Relaxed structures: Ba2CuZn

In Ba2CuZn, every Zn atom was replaced by Al, Ag or Au. Each began in the structure of Ba2CuZn, and the atoms and the lattice relaxed within its symmetry.

Ba2CuZn (R3m), relaxed in LDA (GPAW):
{"group": "R3m", "cell": {"a": 4.38, "c": 24.237}, "sites": [["Ba", "3a", 0, 0, 0.0003], ["Ba", "3a", 0, 0, 0.8295], ["Cu", "3a", 0, 0, 0.5816], ["Zn", "3a", 0, 0, 0.2483]]}

Ba2CuZn (R3m), relaxed in r2SCAN+SOC (our DFT code):
{"group": "R3m", "cell": {"a": 4.523, "c": 25.725}, "sites": [["Ba", "3a", 0, 0, 0.8321], ["Ba", "3a", 0, 0, 0.9977], ["Cu", "3a", 0, 0, 0.5816], ["Zn", "3a", 0, 0, 0.2482]]}

Ba2CuZn (R3m), relaxed in MS1 (VASP):
{"group": "R3m", "cell": {"a": 4.535, "c": 25.736}, "sites": [["Ba", "3a", 0, 0, 0.8326], ["Ba", "3a", 0, 0, 0.9973], ["Cu", "3a", 0, 0, 0.5812], ["Zn", "3a", 0, 0, 0.2486]]}

Ba2CuZn (R3m), relaxed in HSE06 (our DFT code):
{"group": "R3m", "cell": {"a": 4.582, "c": 25.9}, "sites": [["Ba", "3a", 0, 0, 0.8308], ["Ba", "3a", 0, 0, 0.999], ["Cu", "3a", 0, 0, 0.5816], ["Zn", "3a", 0, 0, 0.2482]]}

Ba2CuZn (R3m), relaxed in rev-vdW-DF2 (CP2K):
{"group": "R3m", "cell": {"a": 4.54, "c": 24.908}, "sites": [["Ba", "3a", 0, 0, 0.0006], ["Ba", "3a", 0, 0, 0.8293], ["Cu", "3a", 0, 0, 0.5816], ["Zn", "3a", 0, 0, 0.2481]]}

Ba2CuAl (R3m), relaxed in PBEsol (our DFT code):
{"group": "R3m", "cell": {"a": 4.51, "c": 25.4}, "sites": [["Al", "3a", 0, 0, 0.2482], ["Ba", "3a", 0, 0, 0.8319], ["Ba", "3a", 0, 0, 0.9979], ["Cu", "3a", 0, 0, 0.5815]]}

Ba2CuAl (R3m), relaxed in LDA (GPAW):
{"group": "R3m", "cell": {"a": 4.335, "c": 25.664}, "sites": [["Al", "3a", 0, 0, 0.2481], ["Ba", "3a", 0, 0, 0.0028], ["Ba", "3a", 0, 0, 0.8271], ["Cu", "3a", 0, 0, 0.5816]]}

Ba2CuAl (R3m), relaxed in r2SCAN+SOC (our DFT code):
{"group": "R3m", "cell": {"a": 4.54, "c": 26.911}, "sites": [["Al", "3a", 0, 0, 0.2482], ["Ba", "3a", 0, 0, 0.8331], ["Ba", "3a", 0, 0, 0.9967], ["Cu", "3a", 0, 0, 0.5816]]}

Ba2CuAl (R3m), relaxed in HSE06 (our DFT code):
{"group": "R3m", "cell": {"a": 4.669, "c": 26.12}, "sites": [["Al", "3a", 0, 0, 0.7517], ["Ba", "3a", 0, 0, 0.0049], ["Ba", "3a", 0, 0, 0.1654], ["Cu", "3a", 0, 0, 0.4184]]}

Ba2CuAl (R3m), relaxed in rev-vdW-DF2 (CP2K):
{"group": "R3m", "cell": {"a": 4.487, "c": 26.251}, "sites": [["Al", "3a", 0, 0, 0.2482], ["Ba", "3a", 0, 0, 0.0019], ["Ba", "3a", 0, 0, 0.828], ["Cu", "3a", 0, 0, 0.5816]]}

Ba2CuAg (R3m), relaxed in LDA (GPAW):
{"group": "R3m", "cell": {"a": 4.495, "c": 23.878}, "sites": [["Ag", "3a", 0, 0, 0.248], ["Ba", "3a", 0, 0, 0.0007], ["Ba", "3a", 0, 0, 0.8291], ["Cu", "3a", 0, 0, 0.5818]]}

Ba2CuAg (R3m), relaxed in r2SCAN+SOC (our DFT code):
{"group": "R3m", "cell": {"a": 4.636, "c": 25.116}, "sites": [["Ag", "3a", 0, 0, 0.2481], ["Ba", "3a", 0, 0, 0.8309], ["Ba", "3a", 0, 0, 0.9989], ["Cu", "3a", 0, 0, 0.5818]]}

Ba2CuAg (R3m), relaxed in HSE06 (our DFT code):
{"group": "R3m", "cell": {"a": 4.744, "c": 24.798}, "sites": [["Ag", "3a", 0, 0, 0.752], ["Ba", "3a", 0, 0, 0.0015], ["Ba", "3a", 0, 0, 0.1688], ["Cu", "3a", 0, 0, 0.4182]]}

Ba2CuAg (R3m), relaxed in rev-vdW-DF2 (CP2K):
{"group": "R3m", "cell": {"a": 4.658, "c": 24.492}, "sites": [["Ag", "3a", 0, 0, 0.248], ["Ba", "3a", 0, 0, 0.0008], ["Ba", "3a", 0, 0, 0.8288], ["Cu", "3a", 0, 0, 0.582]]}

Ba2CuAu (R3m), relaxed in LDA (GPAW):
{"group": "R3m", "cell": {"a": 4.499, "c": 23.756}, "sites": [["Au", "3a", 0, 0, 0.752], ["Ba", "3a", 0, 0, 0.0004], ["Ba", "3a", 0, 0, 0.1699], ["Cu", "3a", 0, 0, 0.4182]]}

Ba2CuAu (R3m), relaxed in r2SCAN+SOC (our DFT code):
{"group": "R3m", "cell": {"a": 4.597, "c": 25.061}, "sites": [["Au", "3a", 0, 0, 0.2481], ["Ba", "3a", 0, 0, 0.8326], ["Ba", "3a", 0, 0, 0.9971], ["Cu", "3a", 0, 0, 0.5818]]}

Ba2CuAu (R3m), relaxed in MS1 (VASP):
{"group": "R3m", "cell": {"a": 4.598, "c": 25.058}, "sites": [["Au", "3a", 0, 0, 0.752], ["Ba", "3a", 0, 0, 0.0034], ["Ba", "3a", 0, 0, 0.1669], ["Cu", "3a", 0, 0, 0.418]]}

Ba2CuAu (R3m), relaxed in HSE06 (our DFT code):
{"group": "R3m", "cell": {"a": 4.691, "c": 24.758}, "sites": [["Au", "3a", 0, 0, 0.7519], ["Ba", "3a", 0, 0, 0.0029], ["Ba", "3a", 0, 0, 0.1673], ["Cu", "3a", 0, 0, 0.4182]]}

Ba2CuAu (R3m), relaxed in rev-vdW-DF2 (CP2K):
{"group": "R3m", "cell": {"a": 4.62, "c": 24.456}, "sites": [["Au", "3a", 0, 0, 0.248], ["Ba", "3a", 0, 0, 0.8299], ["Ba", "3a", 0, 0, 0.9997], ["Cu", "3a", 0, 0, 0.582]]}

Ba2CuAu (R3m), held on the lattice of Ba2CuZn, relaxed in r2SCAN (our DFT code) (doubtful: two programs disagree under PBEsol):
{"group": "R3m", "cell": {"a": 4.523, "c": 25.739}, "sites": [["Au", "3a", 0, 0, 0.7519], ["Ba", "3a", 0, 0, 0.0026], ["Ba", "3a", 0, 0, 0.1677], ["Cu", "3a", 0, 0, 0.4183]]}

Ba2CuAu (R3m), held on the lattice of Ba2CuZn, relaxed in PBEsol (our DFT code) (doubtful: two programs disagree under PBEsol):
{"group": "R3m", "cell": {"a": 4.45, "c": 24.772}, "sites": [["Au", "3a", 0, 0, 0.7519], ["Ba", "3a", 0, 0, 0.0011], ["Ba", "3a", 0, 0, 0.1692], ["Cu", "3a", 0, 0, 0.4183]]}

Ba2CuAu (R3m), held on the lattice of Ba2CuZn, relaxed in LDA (GPAW):
{"group": "R3m", "cell": {"a": 4.381, "c": 24.239}, "sites": [["Au", "3a", 0, 0, 0.7519], ["Ba", "3a", 0, 0, 0.171], ["Ba", "3a", 0, 0, 0.9992], ["Cu", "3a", 0, 0, 0.4182]]}

Ba2CuAu (R3m), held on the lattice of Ba2CuZn, relaxed in r2SCAN+SOC (our DFT code):
{"group": "R3m", "cell": {"a": 4.523, "c": 25.722}, "sites": [["Au", "3a", 0, 0, 0.7519], ["Ba", "3a", 0, 0, 0.003], ["Ba", "3a", 0, 0, 0.1673], ["Cu", "3a", 0, 0, 0.4183]]}

Ba2CuAu (R3m), held on the lattice of Ba2CuZn, relaxed in HSE06 (our DFT code):
{"group": "R3m", "cell": {"a": 4.582, "c": 25.872}, "sites": [["Au", "3a", 0, 0, 0.7518], ["Ba", "3a", 0, 0, 0.0039], ["Ba", "3a", 0, 0, 0.1663], ["Cu", "3a", 0, 0, 0.4183]]}

Ba2CuAu (R3m), held on the lattice of Ba2CuZn, relaxed in rev-vdW-DF2 (CP2K):
{"group": "R3m", "cell": {"a": 4.539, "c": 24.919}, "sites": [["Au", "3a", 0, 0, 0.2482], ["Ba", "3a", 0, 0, 0.0001], ["Ba", "3a", 0, 0, 0.8297], ["Cu", "3a", 0, 0, 0.5816]]}
